Relaxed structures: NiMoO4

In NiMoO4, one Ni atom in 4 was replaced by Pd or Sb. All runs used one cell of 24 atoms, in which the atoms and the lattice relaxed.

Pd substituting for Ni in NiMoO4 (P2/c), 1 in 4, spin-polarized, relaxed in r2SCAN (VASP) (doubtful: a missing or small moment may come from starting with too little spin, or none):
24
Lattice="-4.5614 0 -4.9303 4.6301 0 -4.8739 4.5958 -5.7069 0.0282" pbc="T T T"
Mo 2.358 -3.893 -8.565
Ni 0.057 -0.913 -8.614
O 5.753 -5.031 -7.819
O 1.328 -2.203 -7.674
O 3.368 -3.428 -7.034
O -1.082 -0.748 -6.964
Pd 4.639 -4.835 -6.099
Mo 2.347 -1.816 -6.133
O -3.458 -0.683 -5.399
O 1.168 -0.748 -5.291
O 1.329 -3.49 -5.236
O 5.91 -3.428 -5.165
O 3.359 -2.254 -4.559
O -1.242 -2.203 -4.581
O 3.525 -5.031 -4.38
O 8.112 -4.989 -4.408
Mo 2.324 -3.853 -3.662
Ni 0.029 -0.913 -3.641
O 5.727 -4.989 -2.861
O 1.288 -2.254 -2.766
O 3.318 -3.49 -2.089
O -1.086 -0.683 -1.982
Ni 4.604 -4.794 -1.197
Mo 2.3 -1.816 -1.192

Pd substituting for Ni in NiMoO4 (P2/c), 1 in 4, spin-polarized, relaxed in PBEsol (VASP) (doubtful):
24
Lattice="-4.4971 0 -4.935 4.5755 0 -4.8884 4.5363 -5.6192 0.0233" pbc="T T T"
Mo 2.337 -3.805 -8.584
Ni 0.076 -0.875 -8.632
O 5.678 -4.967 -7.869
O 1.326 -2.157 -7.718
O 3.346 -3.4 -7.012
O -1.03 -0.721 -6.981
Pd 4.585 -4.784 -6.116
Mo 2.325 -1.81 -6.136
O -3.423 -0.669 -5.404
O 1.305 -3.444 -5.27
O 1.128 -0.721 -5.298
O 5.825 -3.4 -5.22
O -1.229 -2.157 -4.561
O 3.341 -2.198 -4.555
O 3.493 -4.967 -4.364
O 8.03 -4.915 -4.424
Mo 2.298 -3.779 -3.672
Ni 0.022 -0.875 -3.647
O 5.638 -4.915 -2.874
O 1.254 -2.198 -2.789
O 3.29 -3.444 -2.074
O -1.054 -0.669 -1.987
Ni 4.546 -4.748 -1.205
Mo 2.27 -1.81 -1.209

Sb substituting for Ni in NiMoO4 (P2/c), 1 in 4, spin-polarized, relaxed in r2SCAN (VASP):
24
Lattice="-4.7051 0.0011 -5.054 4.6716 -0.0047 -4.9049 4.692 -5.6678 0.0725" pbc="T T T"
Ni -0.049 -0.912 -8.794
Mo 2.305 -3.866 -8.664
O 5.774 -5.026 -7.944
O 1.283 -2.185 -7.74
O 3.336 -3.404 -7.121
O -1.147 -0.714 -7.074
Mo 2.269 -1.806 -6.197
Sb 4.656 -4.7 -6.139
O -3.584 -0.686 -5.55
O 1.322 -3.475 -5.294
O 1.077 -0.713 -5.346
O 5.974 -3.406 -5.153
O -1.355 -2.183 -4.68
O 3.361 -2.258 -4.62
O 8.227 -4.963 -4.369
O 3.54 -5.024 -4.333
Mo 2.326 -3.772 -3.683
Ni -0.02 -0.911 -3.624
O 5.79 -4.962 -2.852
O 1.275 -2.258 -2.742
O 3.321 -3.476 -2.076
O -1.158 -0.69 -1.963
Ni 4.674 -4.748 -1.158
Mo 2.359 -1.802 -1.17

Sb substituting for Ni in NiMoO4 (P2/c), 1 in 4, spin-polarized, relaxed in PBEsol (VASP):
24
Lattice="-4.6693 0.0002 -5.0367 4.6289 -0.0012 -4.8814 4.6499 -5.6377 0.0771" pbc="T T T"
Ni -0.049 -0.886 -8.77
Mo 2.276 -3.817 -8.626
O 5.715 -5.003 -7.922
O 1.265 -2.158 -7.722
O 3.31 -3.378 -7.078
O -1.14 -0.731 -7.08
Mo 2.249 -1.81 -6.162
Sb 4.61 -4.693 -6.108
O -3.568 -0.686 -5.527
O 1.303 -3.471 -5.288
O 1.061 -0.731 -5.288
O 5.911 -3.378 -5.136
O -1.344 -2.158 -4.647
O 3.351 -2.242 -4.583
O 8.154 -4.912 -4.357
O 3.506 -5.002 -4.293
Mo 2.297 -3.732 -3.666
Ni -0.03 -0.886 -3.598
O 5.736 -4.911 -2.821
O 1.24 -2.241 -2.748
O 3.289 -3.472 -2.045
O -1.14 -0.687 -1.96
Mo 2.34 -1.809 -1.171
Ni 4.631 -4.752 -1.148
